Relaxed structures: CsHgSb

The amount of Sn in CsHgSb was varied, by putting it in place of one Sb atom in cells of 24 and 12 atoms. In each cell the atoms and the lattice relaxed.

CsHgSb (P63/mmc), relaxed in r2SCAN (VASP):
{"group": "P6_3/mmc", "cell": {"a": 4.897, "c": 11.799}, "sites": [["Cs", "2a", 0, 0, 0], ["Hg", "2d", "1/3", "2/3", 0.75], ["Sb", "2c", "1/3", "2/3", 0.25]]}

CsHgSb (P63/mmc), relaxed in PBEsol (VASP):
{"group": "P6_3/mmc", "cell": {"a": 4.848, "c": 11.598}, "sites": [["Cs", "2a", 0, 0, 0], ["Hg", "2d", "1/3", "2/3", 0.75], ["Sb", "2c", "1/3", "2/3", 0.25]]}

Sn substituting for Sb in CsHgSb (P63/mmc), 12.5% Sn, spin-polarized, relaxed in r2SCAN (VASP):
{"group": "P-6m2", "cell": {"a": 9.84, "c": 11.702}, "sites": [["Cs", "2i", "2/3", "1/3", 0.2479], ["Cs", "6n", 0.1687, 0.3374, 0.2479], ["Hg", "1a", 0, 0, 0], ["Hg", "1d", "1/3", "2/3", 0.5], ["Hg", "3j", 0.5003, 0.0007, 0], ["Hg", "3k", 0.3321, 0.166, 0.5], ["Sb", "1c", "1/3", "2/3", 0], ["Sb", "3j", 0.3328, 0.1664, 0], ["Sb", "3k", 0.5009, 0.0019, 0.5], ["Sn", "1b", 0, 0, 0.5]]}

Sn substituting for Sb in CsHgSb (P63/mmc), 12.5% Sn, spin-polarized, relaxed in PBEsol (VASP):
{"group": "P-6m2", "cell": {"a": 9.704, "c": 11.614}, "sites": [["Cs", "2i", "2/3", "1/3", 0.2528], ["Cs", "6n", 0.1681, 0.3362, 0.2517], ["Hg", "1a", 0, 0, 0], ["Hg", "1d", "1/3", "2/3", 0.5], ["Hg", "3j", 0.5002, 0.0004, 0], ["Hg", "3k", 0.3294, 0.1647, 0.5], ["Sb", "1c", "1/3", "2/3", 0], ["Sb", "3j", 0.3332, 0.1666, 0], ["Sb", "3k", 0.501, 0.0019, 0.5], ["Sn", "1b", 0, 0, 0.5]]}

Sn substituting for Sb in CsHgSb (P63/mmc), 25% Sn, spin-polarized, relaxed in r2SCAN (VASP):
12
Lattice="4.8943 0 0 -2.4472 4.2386 0 0 0 23.7234" pbc="T T T"
Hg 2.447 1.413 2.937
Sb 0 2.826 2.935
Cs 0 0 5.899
Sn 2.447 1.413 8.896
Hg 0 2.826 8.896
Cs 0 0 11.893
Hg 2.447 1.413 14.856
Sb 0 2.826 14.858
Cs 0 0 17.807
Sb 2.447 1.413 20.758
Hg 0 2.826 20.758
Cs 0 0 23.708

Sn substituting for Sb in CsHgSb (P63/mmc), 25% Sn, spin-polarized, relaxed in PBEsol (VASP):
12
Lattice="4.8418 0 0 -2.4209 4.1931 0 0 0 23.3464" pbc="T T T"
Hg 2.421 1.398 2.885
Sb 0 2.795 2.885
Cs 0 0 5.812
Sn 2.421 1.398 8.755
Hg 0 2.795 8.755
Cs 0 0 11.698
Hg 2.421 1.398 14.625
Sb 0 2.795 14.625
Cs 0 0 17.528
Sb 2.421 1.398 20.428
Hg 0 2.795 20.428
Cs 0 0 23.328
